Relaxed structures: CdCN2

In CdCN2, one Cd atom in 8 was replaced by Cr or Ir. All runs used one cell of 32 atoms, in which the atoms and the lattice relaxed.

CdCN2 (R-3m), relaxed in HISS (our DFT code):
{"group": "R-3m", "cell": {"a": 3.542, "c": 14.463}, "sites": [["C", "3b", 0, 0, 0.5], ["Cd", "3a", 0, 0, 0], ["N", "6c", 0, 0, 0.416]]}

Cr substituting for Cd in CdCN2 (R-3m), 1 in 8, spin-polarized, relaxed in r2SCAN (our DFT code):
{"group": "R-3m", "cell": {"a": 7.024, "c": 28.993}, "sites": [["C", "6c", 0, 0, 0.2506], ["C", "18h", 0.0096, 0.5048, 0.749], ["Cd", "3b", 0, 0, 0.5], ["Cd", "9d", 0, 0.5, 0.5], ["Cd", "9e", 0, 0.5, 0], ["Cr", "3a", 0, 0, 0], ["N", "6c", 0, 0, 0.2084], ["N", "6c", 0, 0, 0.293], ["N", "18h", 0.0008, 0.5004, 0.7913], ["N", "18h", 0.0209, 0.5104, 0.7066]]}

Cr substituting for Cd in CdCN2 (R-3m), 1 in 8, spin-polarized, relaxed in PBEsol (our DFT code):
{"group": "R-3m", "cell": {"a": 6.969, "c": 28.892}, "sites": [["C", "6c", 0, 0, 0.2509], ["C", "18h", 0.0135, 0.5067, 0.7488], ["Cd", "3b", 0, 0, 0.5], ["Cd", "9d", 0, 0.5, 0.5], ["Cd", "9e", 0, 0.5, 0], ["Cr", "3a", 0, 0, 0], ["N", "6c", 0, 0, 0.2084], ["N", "6c", 0, 0, 0.2937], ["N", "18h", 0.0013, 0.5007, 0.7914], ["N", "18h", 0.0273, 0.5137, 0.706]]}

Cr substituting for Cd in CdCN2 (R-3m), 1 in 8, spin-polarized, relaxed in BEEF-vdW (VASP):
{"group": "R-3m", "cell": {"a": 7.193, "c": 29.247}, "sites": [["C", "6c", 0, 0, 0.2509], ["C", "18h", 0.0105, 0.5053, 0.749], ["Cd", "3b", 0, 0, 0.5], ["Cd", "9d", 0, 0.5, 0.5], ["Cd", "9e", 0, 0.5, 0], ["Cr", "3a", 0, 0, 0], ["N", "6c", 0, 0, 0.2088], ["N", "6c", 0, 0, 0.2932], ["N", "18h", 0.0014, 0.5007, 0.7912], ["N", "18h", 0.0218, 0.5109, 0.7068]]}

Cr substituting for Cd in CdCN2 (R-3m), 1 in 8, spin-polarized, relaxed in r2SCAN+rVV10 (our DFT code):
{"group": "R-3m", "cell": {"a": 6.973, "c": 28.996}, "sites": [["C", "6c", 0, 0, 0.2505], ["C", "18h", 0.0096, 0.5048, 0.7489], ["Cd", "3b", 0, 0, 0.5], ["Cd", "9d", 0, 0.5, 0.5], ["Cd", "9e", 0, 0.5, 0], ["Cr", "3a", 0, 0, 0], ["N", "6c", 0, 0, 0.2083], ["N", "6c", 0, 0, 0.2929], ["N", "18h", 0.0006, 0.5003, 0.7912], ["N", "18h", 0.0213, 0.5106, 0.7066]]}

Ir substituting for Cd in CdCN2 (R-3m), 1 in 8, spin-polarized, relaxed in r2SCAN (our DFT code) (doubtful):
{"group": "R-3m", "cell": {"a": 7.033, "c": 28.915}, "sites": [["C", "6c", 0, 0, 0.2503], ["C", "18h", 0.0255, 0.5128, 0.7481], ["Cd", "3b", 0, 0, 0.5], ["Cd", "9d", 0, 0.5, 0.5], ["Cd", "9e", 0, 0.5, 0], ["Ir", "3a", 0, 0, 0], ["N", "6c", 0, 0, 0.208], ["N", "6c", 0, 0, 0.2929], ["N", "18h", 0.0064, 0.5032, 0.7903], ["N", "18h", 0.0353, 0.5177, 0.7053]]}

Ir substituting for Cd in CdCN2 (R-3m), 1 in 8, spin-polarized, relaxed in PBEsol (our DFT code):
{"group": "R-3m", "cell": {"a": 6.987, "c": 28.841}, "sites": [["C", "6c", 0, 0, 0.2505], ["C", "18h", 0.0278, 0.5139, 0.7481], ["Cd", "3b", 0, 0, 0.5], ["Cd", "9d", 0, 0.5, 0.5], ["Cd", "9e", 0, 0.5, 0], ["Ir", "3a", 0, 0, 0], ["N", "6c", 0, 0, 0.2078], ["N", "6c", 0, 0, 0.2934], ["N", "18h", 0.0066, 0.5033, 0.7905], ["N", "18h", 0.0389, 0.5195, 0.705]]}

Ir substituting for Cd in CdCN2 (R-3m), 1 in 8, spin-polarized, relaxed in BEEF-vdW (VASP):
{"group": "R-3m", "cell": {"a": 7.211, "c": 29.162}, "sites": [["C", "6c", 0, 0, 0.2501], ["C", "18h", 0.0246, 0.5123, 0.7477], ["Cd", "3b", 0, 0, 0.5], ["Cd", "9d", 0, 0.5, 0.5], ["Cd", "9e", 0, 0.5, 0], ["Ir", "3a", 0, 0, 0], ["N", "6c", 0, 0, 0.2079], ["N", "6c", 0, 0, 0.2925], ["N", "18h", 0.0091, 0.5046, 0.7897], ["N", "18h", 0.0338, 0.5169, 0.705]]}

Ir substituting for Cd in CdCN2 (R-3m), 1 in 8, spin-polarized, relaxed in r2SCAN+rVV10 (our DFT code):
{"group": "R-3m", "cell": {"a": 6.973, "c": 28.915}, "sites": [["C", "6c", 0, 0, 0.2501], ["C", "18h", 0.019, 0.5095, 0.7481], ["Cd", "3b", 0, 0, 0.5], ["Cd", "9d", 0, 0.5, 0.5], ["Cd", "9e", 0, 0.5, 0], ["Ir", "3a", 0, 0, 0], ["N", "6c", 0, 0, 0.2077], ["N", "6c", 0, 0, 0.2925], ["N", "18h", 0.0035, 0.5018, 0.7903], ["N", "18h", 0.0308, 0.5154, 0.7054]]}
